Relaxed structures: KCu4S3

In KCu4S3, one S atom in 12 (8-fold site) was replaced by P, Se or Br. All runs used one cell of 32 atoms, in which the atoms and the lattice relaxed.

KCu4S3 (P4/mmm), relaxed in PBEsol (Quantum ESPRESSO):
{"group": "P4/mmm", "cell": {"a": 3.805, "c": 9.154}, "sites": [["Cu", "4i", 0, 0.5, 0.1605], ["K", "1b", 0, 0, 0.5], ["S", "1a", 0, 0, 0], ["S", "2h", 0.5, 0.5, 0.2978]]}

P substituting for S (8-fold site) in KCu4S3 (P4/mmm), 1 in 12, relaxed in PBEsol (Quantum ESPRESSO):
{"group": "I4/mmm", "cell": {"a": 7.673, "c": 18.096}, "sites": [["Cu", "16n", 0, 0.2444, 0.0752], ["Cu", "16n", 0, 0.2485, 0.4186], ["K", "4d", 0, 0.5, 0.25], ["K", "4e", 0, 0, 0.2494], ["P", "2a", 0, 0, 0], ["S", "2b", 0, 0, 0.5], ["S", "4c", 0, 0.5, 0], ["S", "16m", 0.2476, 0.2476, 0.1474]]}

Se substituting for S (8-fold site) in KCu4S3 (P4/mmm), 1 in 12, relaxed in PBEsol (Quantum ESPRESSO):
{"group": "I4/mmm", "cell": {"a": 7.618, "c": 18.456}, "sites": [["Cu", "16n", 0, 0.2495, 0.4202], ["Cu", "16n", 0, 0.2591, 0.0846], ["K", "4d", 0, 0.5, 0.25], ["K", "4e", 0, 0, 0.2494], ["S", "2b", 0, 0, 0.5], ["S", "4c", 0, 0.5, 0], ["S", "16m", 0.2479, 0.2479, 0.3502], ["Se", "2a", 0, 0, 0]]}

Br substituting for S (8-fold site) in KCu4S3 (P4/mmm), 1 in 12, relaxed in PBEsol (Quantum ESPRESSO):
{"group": "I4/mmm", "cell": {"a": 7.696, "c": 18.611}, "sites": [["Br", "2a", 0, 0, 0], ["Cu", "16n", 0, 0.245, 0.422], ["Cu", "16n", 0, 0.2868, 0.0921], ["K", "4d", 0, 0.5, 0.25], ["K", "4e", 0, 0, 0.2482], ["S", "2b", 0, 0, 0.5], ["S", "4c", 0, 0.5, 0], ["S", "16m", 0.2462, 0.2462, 0.351]]}
